Relaxed structures: NbAl3

In NbAl3, one Al atom in 27 (site 2 of 2) was replaced by Be, V or W. All runs used one cell of 36 atoms, in which the atoms and the lattice relaxed.

Be substituting for Al (site 2 of 2) in NbAl3 (I4/mmm), 1 in 27, relaxed in r2SCAN:
{"group": "I-4m2", "cell": {"a": 11.453, "c": 8.58}, "sites": [["Al", "2a", 0, 0, 0], ["Al", "2c", 0, 0.5, 0.25], ["Al", "8g", 0.1669, 0.1669, 0.5], ["Al", "8h", 0.1618, 0.3382, 0.75], ["Al", "8h", 0.1676, 0.3324, 0.25], ["Al", "8i", 0, 0.1661, 0.7496], ["Al", "8i", 0, 0.1676, 0.2489], ["Al", "8i", 0, 0.3357, 0.9936], ["Be", "2d", 0, 0.5, 0.75], ["Nb", "2b", 0, 0, 0.5], ["Nb", "8g", 0.1666, 0.1666, 0], ["Nb", "8i", 0, 0.3329, 0.4995]]}

Be substituting for Al (site 2 of 2) in NbAl3 (I4/mmm), 1 in 27, relaxed in PBEsol:
{"group": "I-4m2", "cell": {"a": 11.423, "c": 8.566}, "sites": [["Al", "2a", 0, 0, 0], ["Al", "2c", 0, 0.5, 0.25], ["Al", "8g", 0.1669, 0.1669, 0.5], ["Al", "8h", 0.1615, 0.3385, 0.75], ["Al", "8h", 0.1677, 0.3323, 0.25], ["Al", "8i", 0, 0.1661, 0.7496], ["Al", "8i", 0, 0.1676, 0.2489], ["Al", "8i", 0, 0.3358, 0.9938], ["Be", "2d", 0, 0.5, 0.75], ["Nb", "2b", 0, 0, 0.5], ["Nb", "8g", 0.1666, 0.1666, 0], ["Nb", "8i", 0, 0.333, 0.4996]]}

Be substituting for Al (site 2 of 2) in NbAl3 (I4/mmm), 1 in 27, relaxed in r2SCAN+rVV10:
{"group": "I-4m2", "cell": {"a": 11.437, "c": 8.568}, "sites": [["Al", "2a", 0, 0, 0], ["Al", "2c", 0, 0.5, 0.25], ["Al", "8g", 0.1669, 0.1669, 0.5], ["Al", "8h", 0.1618, 0.3382, 0.75], ["Al", "8h", 0.1676, 0.3324, 0.25], ["Al", "8i", 0, 0.1661, 0.7496], ["Al", "8i", 0, 0.1676, 0.2489], ["Al", "8i", 0, 0.3357, 0.9936], ["Be", "2d", 0, 0.5, 0.75], ["Nb", "2b", 0, 0, 0.5], ["Nb", "8g", 0.1666, 0.1666, 0], ["Nb", "8i", 0, 0.3329, 0.4995]]}

V substituting for Al (site 2 of 2) in NbAl3 (I4/mmm), 1 in 27, spin-polarized, relaxed in r2SCAN:
{"group": "I-4m2", "cell": {"a": 11.521, "c": 8.583}, "sites": [["Al", "2a", 0, 0, 0], ["Al", "2c", 0, 0.5, 0.25], ["Al", "8g", 0.1669, 0.1669, 0.5], ["Al", "8h", 0.1663, 0.3337, 0.25], ["Al", "8h", 0.167, 0.333, 0.75], ["Al", "8i", 0, 0.1657, 0.751], ["Al", "8i", 0, 0.1677, 0.249], ["Al", "8i", 0, 0.3347, 0.9903], ["Nb", "2b", 0, 0, 0.5], ["Nb", "8g", 0.1664, 0.1664, 0], ["Nb", "8i", 0, 0.3333, 0.5014], ["V", "2d", 0, 0.5, 0.75]]}

V substituting for Al (site 2 of 2) in NbAl3 (I4/mmm), 1 in 27, spin-polarized, relaxed in PBEsol:
{"group": "I-4m2", "cell": {"a": 11.49, "c": 8.55}, "sites": [["Al", "2a", 0, 0, 0], ["Al", "2c", 0, 0.5, 0.25], ["Al", "8g", 0.167, 0.167, 0.5], ["Al", "8h", 0.1662, 0.3338, 0.75], ["Al", "8h", 0.1666, 0.3334, 0.25], ["Al", "8i", 0, 0.1652, 0.7514], ["Al", "8i", 0, 0.1678, 0.2494], ["Al", "8i", 0, 0.3342, 0.9905], ["Nb", "2b", 0, 0, 0.5], ["Nb", "8g", 0.1663, 0.1663, 0], ["Nb", "8i", 0, 0.3346, 0.5039], ["V", "2d", 0, 0.5, 0.75]]}

V substituting for Al (site 2 of 2) in NbAl3 (I4/mmm), 1 in 27, spin-polarized, relaxed in r2SCAN+rVV10:
{"group": "I-4m2", "cell": {"a": 11.504, "c": 8.568}, "sites": [["Al", "2a", 0, 0, 0], ["Al", "2c", 0, 0.5, 0.25], ["Al", "8g", 0.1669, 0.1669, 0.5], ["Al", "8h", 0.1663, 0.3337, 0.25], ["Al", "8h", 0.167, 0.333, 0.75], ["Al", "8i", 0, 0.1657, 0.751], ["Al", "8i", 0, 0.1677, 0.249], ["Al", "8i", 0, 0.3347, 0.9904], ["Nb", "2b", 0, 0, 0.5], ["Nb", "8g", 0.1664, 0.1664, 0], ["Nb", "8i", 0, 0.3333, 0.5014], ["V", "2d", 0, 0.5, 0.75]]}

W substituting for Al (site 2 of 2) in NbAl3 (I4/mmm), 1 in 27, relaxed in r2SCAN:
{"group": "I-4m2", "cell": {"a": 11.549, "c": 8.564}, "sites": [["Al", "2b", 0, 0, 0.5], ["Al", "2d", 0, 0.5, 0.75], ["Al", "8g", 0.1671, 0.1671, 0], ["Al", "8h", 0.1663, 0.3337, 0.75], ["Al", "8h", 0.1677, 0.3323, 0.25], ["Al", "8i", 0, 0.1642, 0.252], ["Al", "8i", 0, 0.1678, 0.7492], ["Al", "8i", 0, 0.3333, 0.4906], ["Nb", "2a", 0, 0, 0], ["Nb", "8g", 0.1661, 0.1661, 0.5], ["Nb", "8i", 0, 0.3342, 0.0044], ["W", "2c", 0, 0.5, 0.25]]}

W substituting for Al (site 2 of 2) in NbAl3 (I4/mmm), 1 in 27, relaxed in PBEsol:
{"group": "I-4m2", "cell": {"a": 11.516, "c": 8.552}, "sites": [["Al", "2a", 0, 0, 0], ["Al", "2c", 0, 0.5, 0.25], ["Al", "8g", 0.1671, 0.1671, 0.5], ["Al", "8h", 0.1663, 0.3337, 0.25], ["Al", "8h", 0.1674, 0.3326, 0.75], ["Al", "8i", 0, 0.1642, 0.752], ["Al", "8i", 0, 0.1679, 0.2492], ["Al", "8i", 0, 0.3334, 0.9907], ["Nb", "2b", 0, 0, 0.5], ["Nb", "8g", 0.1661, 0.1661, 0], ["Nb", "8i", 0, 0.3342, 0.5047], ["W", "2d", 0, 0.5, 0.75]]}

W substituting for Al (site 2 of 2) in NbAl3 (I4/mmm), 1 in 27, relaxed in r2SCAN+rVV10:
{"group": "I-4m2", "cell": {"a": 11.532, "c": 8.551}, "sites": [["Al", "2a", 0, 0, 0], ["Al", "2c", 0, 0.5, 0.25], ["Al", "8g", 0.1671, 0.1671, 0.5], ["Al", "8h", 0.1663, 0.3337, 0.25], ["Al", "8h", 0.1677, 0.3323, 0.75], ["Al", "8i", 0, 0.1643, 0.752], ["Al", "8i", 0, 0.1678, 0.2492], ["Al", "8i", 0, 0.3333, 0.9907], ["Nb", "2b", 0, 0, 0.5], ["Nb", "8g", 0.1661, 0.1661, 0], ["Nb", "8i", 0, 0.3342, 0.5044], ["W", "2d", 0, 0.5, 0.75]]}
